Hexagonal Tl2SbBr from first principles

This crystal was derived from In2SbBr (P-6m2; itself made from InSe by substitution) by replacing In by Tl.

Method
The geometry is from rev-vdW-DF2 (Quantum ESPRESSO, 70 Ry cutoff) under symmetry constraints.

Computing times, on virtual CPUs of a shared server
Method | k-points | One run
rev-vdW-DF2 (Quantum ESPRESSO) | 10×10×2 | 4.3 min on 8 CPUs
r2SCAN+rVV10 (VASP) | 10×10×2 | not given
One run is the wall time to compute the 8-atom cell from scratch, at fixed geometry with those k-points, plus any analysis of its bands, orbitals and charges, which differs between methods.

The cell's proportions changed by 63% as it relaxed. A machine-learned potential finds that this structure, once disturbed, distorts and gains at least 137 meV per atom. The density of states is a broadened average over interpolated bands, and can be 20% or more from the value at the Fermi level itself. The formation energy's elemental references include the Br2 molecule.

Properties
Property | rev-vdW-DF2
Formation energy (eV/atom) | −0.289
Volume per atom (Å³) | 42.67
Density of states at E_F (states/eV per atom) | 0.27

It has no band gap in rev-vdW-DF2, and the states at the Fermi level are mainly Tl p and Sb p. Local-orbital LDA in the program SIESTA disagrees on the volume per atom, giving 38.04 Å³.

Stability
At 0 K, local-orbital LDA in the program SIESTA finds a vibration that is very soft or unstable.

Structure
data_Tl2SbBr
_symmetry_space_group_name_H-M 'P-6m2'
_symmetry_Int_Tables_number 187
_cell_length_a 5.444
_cell_length_b 5.444
_cell_length_c 13.302
_cell_angle_alpha 90
_cell_angle_beta 90
_cell_angle_gamma 120
loop_
_atom_site_label
_atom_site_fract_x
_atom_site_fract_y
_atom_site_fract_z
Br1 0 0 0.1479
Tl1 0.6667 0.3333 0.1453
Tl2 0 0 0.3806
Sb1 0.6667 0.3333 0.396